Relaxed structures: MoSeTe

A second layer was laid on a sheet of MoSeTe, in different stackings. The atoms and the in-plane lattice relaxed, and the threefold axis kept the layers from sliding.

A sheet of MoSeTe, two layers, parallel, Te over Mo, relaxed in PBE+D3(BJ) (GPAW):
6
Lattice="3.3872 0 0 -1.6936 2.9334 0 0 0 22.9873" pbc="T T F"
Te 0 0 6.436
Mo 1.694 0.978 8.302
Se 0 0 9.926
Te 1.694 0.978 13.063
Mo 0 1.956 14.928
Se 1.694 0.978 16.553

A sheet of MoSeTe, two layers, parallel, Te over Se, relaxed in PBE+D3(BJ) (GPAW):
6
Lattice="3.3832 0 0 -1.6916 2.93 0 0 0 23.6873" pbc="T T F"
Te 0 0 6.455
Mo 1.692 0.977 8.325
Se 0 0 9.948
Te 0 0 13.737
Mo 1.692 0.977 15.609
Se 0 0 17.234

A sheet of MoSeTe, two layers, turned 180°, Te over Mo, relaxed in PBE+D3(BJ) (GPAW):
6
Lattice="3.3833 0 0 -1.6917 2.9301 0 0 0 22.9873" pbc="T T F"
Te 0 0 6.446
Mo 1.692 0.977 8.314
Se 0 0 9.94
Te 1.692 0.977 13.047
Mo 0 0 14.918
Se 1.692 0.977 16.542

A sheet of MoSeTe, two layers, turned 180°, Te over Se, relaxed in PBE+D3(BJ) (GPAW):
6
Lattice="3.3834 0 0 -1.6917 2.9301 0 0 0 23.6873" pbc="T T F"
Te 0 0 6.473
Mo 1.692 0.977 8.343
Se 0 0 9.966
Te 0 0 13.72
Mo 0 1.953 15.591
Se 0 0 17.215
